Relaxed structures: YVO4

In YVO4, every Y atom was replaced by Sc, La or Bi. Each began in the structure of YVO4, and the atoms and the lattice relaxed within its symmetry.

YVO4 (I41/amd), relaxed in SCAN+rVV10 (VASP):
{"group": "I4_1/amd", "origin": 2, "cell": {"a": 7.105, "c": 6.283}, "sites": [["O", "16h", 0, 0.0653, 0.7009], ["V", "4a", 0, 0.25, 0.875], ["Y", "4b", 0, 0.25, 0.375]]}

YVO4 (I41/amd), relaxed in optB88-vdW (SIESTA):
{"group": "I4_1/amd", "origin": 2, "cell": {"a": 7.156, "c": 6.332}, "sites": [["O", "16h", 0, 0.0648, 0.7006], ["V", "4a", 0, 0.25, 0.875], ["Y", "4b", 0, 0.25, 0.375]]}

ScVO4 (I41/amd), relaxed in r2SCAN (our DFT code):
{"group": "I4_1/amd", "origin": 2, "cell": {"a": 6.78, "c": 6.117}, "sites": [["O", "16h", 0, 0.0571, 0.697], ["Sc", "4b", 0, 0.25, 0.375], ["V", "4a", 0, 0.25, 0.875]]}

ScVO4 (I41/amd), relaxed in optB88-vdW (SIESTA):
{"group": "I4_1/amd", "origin": 2, "cell": {"a": 6.814, "c": 6.171}, "sites": [["O", "16h", 0, 0.0561, 0.6964], ["Sc", "4b", 0, 0.25, 0.375], ["V", "4a", 0, 0.25, 0.875]]}

LaVO4 (I41/amd), relaxed in SCAN+rVV10 (VASP):
{"group": "I4_1/amd", "origin": 2, "cell": {"a": 7.424, "c": 6.536}, "sites": [["La", "4b", 0, 0.25, 0.375], ["O", "16h", 0, 0.0718, 0.7084], ["V", "4a", 0, 0.25, 0.875]]}

LaVO4 (I41/amd), relaxed in optB88-vdW (SIESTA):
{"group": "I4_1/amd", "origin": 2, "cell": {"a": 7.498, "c": 6.602}, "sites": [["La", "4b", 0, 0.25, 0.375], ["O", "16h", 0, 0.072, 0.7081], ["V", "4a", 0, 0.25, 0.875]]}

BiVO4 (I41/amd), relaxed in SCAN+rVV10 (VASP):
{"group": "I4_1/amd", "origin": 2, "cell": {"a": 7.278, "c": 6.446}, "sites": [["Bi", "4b", 0, 0.25, 0.375], ["O", "16h", 0, 0.0682, 0.7057], ["V", "4a", 0, 0.25, 0.875]]}

BiVO4 (I41/amd), relaxed in optB88-vdW (SIESTA):
{"group": "I4_1/amd", "origin": 2, "cell": {"a": 7.414, "c": 6.529}, "sites": [["Bi", "4b", 0, 0.25, 0.375], ["O", "16h", 0, 0.0694, 0.7065], ["V", "4a", 0, 0.25, 0.875]]}

BiVO4 (I41/amd), held on the lattice of YVO4, relaxed in r2SCAN (our DFT code):
{"group": "I4_1/amd", "origin": 2, "cell": {"a": 7.129, "c": 6.285}, "sites": [["Bi", "4b", 0, 0.25, 0.375], ["O", "16h", 0, 0.0659, 0.7044], ["V", "4a", 0, 0.25, 0.875]]}

BiVO4 (I41/amd), held on the lattice of YVO4, relaxed in PBEsol (our DFT code):
{"group": "I4_1/amd", "origin": 2, "cell": {"a": 7.108, "c": 6.239}, "sites": [["Bi", "4b", 0, 0.25, 0.375], ["O", "16h", 0, 0.0654, 0.7034], ["V", "4a", 0, 0.25, 0.875]]}

BiVO4 (I41/amd), held on the lattice of YVO4, relaxed in SCAN+rVV10 (VASP):
{"group": "I4_1/amd", "origin": 2, "cell": {"a": 7.105, "c": 6.282}, "sites": [["Bi", "4b", 0, 0.25, 0.375], ["O", "16h", 0, 0.0652, 0.7041], ["V", "4a", 0, 0.25, 0.875]]}

BiVO4 (I41/amd), held on the lattice of YVO4, relaxed in optB88-vdW (SIESTA):
{"group": "I4_1/amd", "origin": 2, "cell": {"a": 7.156, "c": 6.333}, "sites": [["Bi", "4b", 0, 0.25, 0.375], ["O", "16h", 0, 0.0653, 0.7047], ["V", "4a", 0, 0.25, 0.875]]}
